Ba2N2Br (C2/c)

The starting structure is a calculated one from the Alexandria database (agm003398464).

Method
Structure relaxed by r2SCAN in a DFT program. Relaxed separately: the hybrid HSE06 and PBEsol.

Computing times, on virtual CPUs of a shared Intel Xeon server
Method | k-points | One run
r2SCAN | 7×7×5 | 2.8 min on 1 CPU
PBEsol | 7×7×5 | 1.9 min on 1 CPU
r2SCAN+SOC | 7×7×5 | 3.1 min on 2 CPUs
HSE06 | 7×7×5 | 97 s on 8 CPUs
HISS | 7×7×5 | 2.1 min on 8 CPUs
One run is the wall time to compute the 10-atom cell from scratch, at fixed geometry with those k-points, plus any analysis of its bands, orbitals and charges, which differs between methods.

The formation energy's elemental references include the Br2 molecule. HSE06 tends to make a metal's bands too wide and its moments too large, so a GGA is often nearer to measurement. The density of states is a broadened average over interpolated bands, and can be 20% or more from the value at the Fermi level itself. The k-mesh alone can make changes of about 3% in the density of states, so its trend here is hardly resolved.

Structure
The crystal is monoclinic (C2/c). Its primitive cell in POSCAR format:
Ba2N2Br
1.0
8.0443 -2.1909 -0.0099
8.0443 2.1909 -0.0099
-1.3556 0 7.1014
N Br Ba
4 2 4
Direct
0.869 0.586 0.5247
0.131 0.414 0.4753
0.414 0.131 0.9753
0.586 0.869 0.0247
0.2865 0.7135 0.25
0.7135 0.2865 0.75
0.9448 0.3558 0.1527
0.0552 0.6442 0.8473
0.6442 0.0552 0.3473
0.3558 0.9448 0.6527

Properties
Property | Method and value
Formation energy (eV/atom) | r2SCAN gives −1.366, HSE06 gives −1.164, PBEsol gives −1.288
Volume per atom (Å³) | r2SCAN gives 25.03, HSE06 gives 25.12, PBEsol gives 23.90
Bulk modulus (GPa) | HSE06 gives 36, PBEsol gives 41
Density of states at E_F (states/eV per atom) | r2SCAN gives 0.45, HSE06 gives 0.16, PBEsol gives 0.45
Shear modulus (GPa) | HSE06 gives 19, PBEsol gives 21

It has no band gap in r2SCAN, and the states at the Fermi level are mainly N p. It has none in HSE06 or HISS either.

Stability
At 0 K, r2SCAN finds no imaginary vibration at the zone centre.